Relaxed structures: CdGaNO

Films of CdGaNO were cut with (010), (100) or (110) faces. Each has the bulk's composition, and bare surfaces. Indices refer to the conventional cell of the ordered crystal (Pca21). The in-plane lattice was held at the bulk's, and all atoms relaxed.

The (010) surface of CdGaNO (Pca21), 13.8 Å film, relaxed in HSE06:
32
Lattice="5.3551 0 0 0 5.8093 0 0 0 24.7826" pbc="T T F"
O 0.39 3.214 6.51
O 3.068 5.5 6.51
Cd 2.538 3.41 6.626
Cd 5.216 5.304 6.626
Ga 2.636 0.512 8.17
Ga 5.314 2.393 8.17
N 0.71 0.616 8.28
N 3.387 2.289 8.28
N 0.715 3.513 9.585
N 3.392 5.201 9.585
Ga 2.644 3.424 9.681
Ga 5.322 5.29 9.681
O 0.414 0.292 11.355
Cd 2.688 0.41 11.38
Cd 0.01 2.494 11.38
O 3.092 2.612 11.355
O 0.414 3.197 13.428
Cd 2.688 3.315 13.403
Cd 0.01 5.399 13.403
O 3.092 5.517 13.428
Ga 2.644 0.519 15.101
Ga 5.322 2.386 15.101
N 0.715 0.609 15.197
N 3.392 2.296 15.197
N 0.71 3.521 16.502
N 3.387 5.193 16.502
Ga 2.636 3.416 16.612
Ga 5.314 5.298 16.612
Cd 2.538 0.505 18.157
Cd 5.216 2.4 18.157
O 0.39 0.309 18.273
O 3.068 2.595 18.273

The (010) surface of CdGaNO (Pca21), 13.8 Å film, relaxed in PBEsol:
32
Lattice="5.3501 0 0 0 5.7965 0 0 0 24.7826" pbc="T T F"
O 0.382 3.188 6.499
O 3.057 5.506 6.499
Cd 2.524 3.422 6.659
Cd 5.199 5.272 6.659
Ga 2.634 0.512 8.174
Ga 5.309 2.387 8.174
N 0.711 0.613 8.289
N 3.386 2.286 8.289
N 0.715 3.502 9.594
N 3.39 5.193 9.594
Ga 2.643 3.417 9.692
Ga 5.318 5.278 9.692
O 0.423 0.293 11.363
Cd 2.69 0.412 11.383
Cd 0.015 2.487 11.383
O 3.098 2.606 11.363
O 0.423 3.191 13.42
Cd 2.69 3.31 13.399
Cd 0.015 5.385 13.399
O 3.098 5.504 13.42
Ga 2.643 0.519 15.091
Ga 5.318 2.379 15.091
N 0.715 0.603 15.189
N 3.39 2.295 15.189
N 0.711 3.511 16.493
N 3.386 5.184 16.493
Ga 2.634 3.41 16.609
Ga 5.309 5.285 16.609
Cd 2.524 0.524 18.124
Cd 5.199 2.374 18.124
O 0.382 0.29 18.283
O 3.057 2.608 18.283

The (010) surface of CdGaNO (Pca21), 13.8 Å film, relaxed in r2SCAN:
32
Lattice="5.3503 0 0 0 5.8032 0 0 0 24.7826" pbc="T T F"
O 0.378 3.195 6.493
O 3.053 5.51 6.493
Cd 2.539 3.407 6.617
Cd 5.214 5.298 6.617
Ga 2.634 0.512 8.163
Ga 5.309 2.39 8.163
N 0.712 0.618 8.281
N 3.387 2.284 8.281
N 0.716 3.51 9.573
N 3.391 5.194 9.573
Ga 2.642 3.421 9.674
Ga 5.317 5.283 9.674
O 0.41 0.284 11.349
O 3.085 2.617 11.349
Cd 2.693 0.409 11.379
Cd 0.018 2.493 11.379
O 0.41 3.186 13.433
Cd 2.693 3.31 13.403
Cd 0.018 5.395 13.403
O 3.085 5.519 13.433
Ga 2.642 0.52 15.108
Ga 5.317 2.382 15.108
N 0.716 0.609 15.21
N 3.391 2.293 15.21
N 0.712 3.519 16.502
N 3.387 5.185 16.502
Ga 2.634 3.414 16.62
Ga 5.309 5.291 16.62
Cd 2.539 0.505 18.166
Cd 5.214 2.397 18.166
O 0.378 0.294 18.289
O 3.053 2.608 18.289

The (100) surface of CdGaNO (Pca21), 11.6 Å film, relaxed in HSE06:
32
Lattice="6.9054 0 0 0 5.3551 0 0 0 22.8932" pbc="T T F"
N 2.817 0.694 6.479
O 5.865 0.414 6.886
Ga 2.695 2.43 6.948
Cd 5.891 2.547 6.854
Cd 0.994 5.335 7.291
O 1.015 3.096 7.358
Ga 4.183 5.332 7.576
N 4.108 3.402 7.711
N 4.116 0.717 9.403
Ga 4.195 2.634 9.54
Cd 0.992 2.665 9.634
O 1.057 0.416 9.673
O 5.871 3.101 10.297
Cd 5.936 0.022 10.355
Ga 2.716 5.33 10.496
N 2.792 3.399 10.607
N 2.792 0.722 12.287
Ga 2.716 2.652 12.398
Cd 5.936 2.699 12.538
O 5.871 0.424 12.597
O 1.057 3.093 13.221
Cd 0.992 5.342 13.26
Ga 4.195 5.312 13.354
N 4.116 3.394 13.491
N 4.108 0.725 15.182
Ga 4.183 2.655 15.317
O 1.015 0.419 15.535
Cd 0.994 2.658 15.602
Ga 2.695 5.108 15.945
O 5.865 3.091 16.008
Cd 5.891 5.225 16.039
N 2.817 3.372 16.415

The (100) surface of CdGaNO (Pca21), 11.6 Å film, relaxed in PBEsol:
32
Lattice="6.8876 0 0 0 5.3501 0 0 0 22.8932" pbc="T T F"
N 2.804 0.679 6.474
O 5.848 0.401 6.864
Cd 5.882 2.536 6.907
Ga 2.688 2.418 6.959
Cd 0.988 5.341 7.317
O 1.013 3.11 7.369
Ga 4.173 5.326 7.583
N 4.098 3.401 7.723
N 4.111 0.714 9.409
Ga 4.183 2.631 9.545
Cd 0.989 2.665 9.629
O 1.052 0.417 9.662
O 5.861 3.108 10.3
Cd 5.926 0.027 10.364
Ga 2.707 5.324 10.498
N 2.779 3.397 10.609
N 2.779 0.722 12.284
Ga 2.707 2.649 12.396
Cd 5.926 2.702 12.529
O 5.861 0.432 12.593
O 1.052 3.092 13.231
Cd 0.989 5.34 13.264
Ga 4.183 5.306 13.348
N 4.111 3.389 13.484
N 4.098 0.726 15.17
Ga 4.173 2.651 15.31
O 1.013 0.435 15.525
Cd 0.988 2.666 15.576
Ga 2.688 5.093 15.935
O 5.848 3.076 16.029
Cd 5.882 5.211 15.986
N 2.804 3.354 16.419

The (100) surface of CdGaNO (Pca21), 11.6 Å film, relaxed in r2SCAN:
32
Lattice="6.9167 0 0 0 5.3503 0 0 0 22.8932" pbc="T T F"
N 2.827 0.687 6.47
O 5.875 0.405 6.905
Ga 2.704 2.425 6.94
Cd 5.908 2.554 6.882
Cd 1.001 5.338 7.319
O 1.027 3.092 7.362
Ga 4.188 5.327 7.58
N 4.106 3.402 7.718
N 4.114 0.716 9.403
Ga 4.195 2.63 9.539
Cd 0.99 2.67 9.634
O 1.061 0.407 9.678
O 5.873 3.095 10.289
Cd 5.944 0.029 10.357
Ga 2.721 5.323 10.499
N 2.799 3.397 10.61
N 2.799 0.722 12.283
Ga 2.721 2.648 12.394
Cd 5.944 2.704 12.536
O 5.873 0.419 12.604
O 1.061 3.082 13.216
Cd 0.99 5.345 13.259
Ga 4.195 5.306 13.354
N 4.114 3.391 13.49
N 4.106 0.727 15.175
Ga 4.188 2.652 15.313
O 1.027 0.417 15.531
Cd 1.001 2.663 15.574
O 5.875 3.08 15.988
Ga 2.704 5.1 15.953
Cd 5.908 5.229 16.011
N 2.827 3.362 16.423

The (110) surface of CdGaNO (Pca21), 8.9 Å film, relaxed in HSE06:
32
Lattice="5.3551 0 0 0 9.024 0 0 0 21.2228" pbc="T T F"
O 0.4 8.246 6.61
Cd 2.414 8.517 6.642
N 3.403 2.76 7.179
O 0.456 4.665 7.391
Cd 2.595 4.685 7.365
Ga 5.179 2.967 7.505
Ga 5.326 8.928 8.281
N 0.75 1.687 8.491
N 3.416 8.963 8.461
Ga 2.671 1.736 8.601
Cd 0.01 5.892 9.117
O 3.084 5.966 9.113
Ga 2.641 7.734 9.742
N 0.72 7.857 9.732
O 3.098 2.374 10.353
Cd 0.018 2.316 10.489
Cd 2.695 4.508 10.734
O 0.421 4.45 10.87
N 3.397 7.992 11.49
Ga 5.319 8.114 11.481
O 0.406 0.858 12.11
Cd 2.687 0.932 12.106
Ga 5.348 5.089 12.622
N 3.427 5.138 12.732
N 0.738 6.886 12.762
Ga 2.649 6.92 12.942
Ga 2.501 3.858 13.717
O 3.133 2.16 13.831
Cd 5.272 2.139 13.858
N 0.725 4.064 14.044
Cd 5.092 7.331 14.58
O 3.078 7.603 14.612

The (110) surface of CdGaNO (Pca21), 8.9 Å film, relaxed in PBEsol:
32
Lattice="5.3501 0 0 0 9.0021 0 0 0 21.2228" pbc="T T F"
O 0.364 8.151 6.617
Cd 2.379 8.362 6.711
N 3.4 2.759 7.166
O 0.451 4.679 7.373
Cd 2.593 4.672 7.404
Ga 5.176 2.973 7.519
Ga 5.322 8.895 8.277
N 0.752 1.673 8.489
N 3.417 8.932 8.461
Ga 2.672 1.729 8.583
Cd 0.02 5.868 9.122
O 3.098 5.952 9.131
N 0.727 7.83 9.729
Ga 2.645 7.715 9.756
O 3.103 2.362 10.349
Cd 0.026 2.319 10.481
Cd 2.701 4.489 10.742
O 0.428 4.446 10.874
N 3.402 7.981 11.494
Ga 5.32 8.095 11.467
O 0.423 0.856 12.092
Cd 2.695 0.94 12.101
Ga 5.347 5.079 12.64
N 3.427 5.135 12.734
N 0.742 6.878 12.762
Ga 2.647 6.915 12.946
Ga 2.501 3.835 13.704
O 3.126 2.129 13.849
Cd 5.268 2.136 13.819
N 0.725 4.049 14.057
Cd 5.054 7.448 14.512
O 3.039 7.659 14.606

The (110) surface of CdGaNO (Pca21), 8.9 Å film, relaxed in r2SCAN:
32
Lattice="5.3503 0 0 0 9.0287 0 0 0 21.2228" pbc="T T F"
O 0.376 8.165 6.64
Cd 2.405 8.406 6.679
N 3.399 2.759 7.17
O 0.453 4.664 7.377
Cd 2.606 4.697 7.367
Ga 5.176 2.963 7.501
Ga 5.32 8.924 8.285
N 0.749 1.674 8.478
N 3.415 8.965 8.468
Ga 2.667 1.731 8.586
Cd 0.02 5.894 9.104
O 3.081 5.981 9.113
N 0.726 7.864 9.735
Ga 2.642 7.741 9.75
O 3.087 2.367 10.347
Cd 0.025 2.321 10.491
Cd 2.7 4.507 10.732
O 0.412 4.461 10.876
N 3.401 7.993 11.488
Ga 5.317 8.115 11.472
O 0.405 0.848 12.11
Cd 2.695 0.934 12.119
Ga 5.342 5.097 12.637
N 3.425 5.154 12.744
N 0.74 6.891 12.755
Ga 2.645 6.933 12.938
Ga 2.501 3.865 13.722
O 3.128 2.165 13.846
Cd 5.281 2.131 13.856
N 0.724 4.07 14.053
Cd 5.08 7.45 14.544
O 3.051 7.691 14.583
